Relaxed structures: VCoNiSi6

Biaxial strain was applied to VCoNiSi6 in the (001) plane. Positive strain is tensile. The atoms and the rest of the lattice relaxed, so that the only stress is the imposed one.

VCoNiSi6 (I4mm), +1% biaxial strain in the (001) plane, relaxed in PBE (VASP):
{"group": "I4mm", "cell": {"a": 3.66, "c": 18.652}, "sites": [["Co", "2a", 0, 0, 0.6588], ["Ni", "2a", 0, 0, 0.0074], ["Si", "4b", 0, 0.5, 0.0856], ["Si", "4b", 0, 0.5, 0.2363], ["Si", "4b", 0, 0.5, 0.4283], ["V", "2a", 0, 0, 0.3335]]}

VCoNiSi6 (I4mm), +2% biaxial strain in the (001) plane, relaxed in PBE (VASP):
{"group": "I4mm", "cell": {"a": 3.696, "c": 18.462}, "sites": [["Co", "2a", 0, 0, 0.6583], ["Ni", "2a", 0, 0, 0.0078], ["Si", "4b", 0, 0.5, 0.0855], ["Si", "4b", 0, 0.5, 0.2358], ["Si", "4b", 0, 0.5, 0.4288], ["V", "2a", 0, 0, 0.3336]]}

VCoNiSi6 (I4mm), +3% biaxial strain in the (001) plane, relaxed in PBE (VASP):
{"group": "I4mm", "cell": {"a": 3.732, "c": 18.275}, "sites": [["Co", "2a", 0, 0, 0.6579], ["Ni", "2a", 0, 0, 0.0081], ["Si", "4b", 0, 0.5, 0.0854], ["Si", "4b", 0, 0.5, 0.2354], ["Si", "4b", 0, 0.5, 0.4293], ["V", "2a", 0, 0, 0.3337]]}

VCoNiSi6 (I4mm), +3% biaxial strain in the (001) plane, other dimensions held, relaxed in PBE (VASP):
{"group": "I4mm", "cell": {"a": 3.732, "c": 18.842}, "sites": [["Co", "2a", 0, 0, 0.6582], ["Ni", "2a", 0, 0, 0.0079], ["Si", "4b", 0, 0.5, 0.0858], ["Si", "4b", 0, 0.5, 0.2354], ["Si", "4b", 0, 0.5, 0.429], ["V", "2a", 0, 0, 0.3336]]}
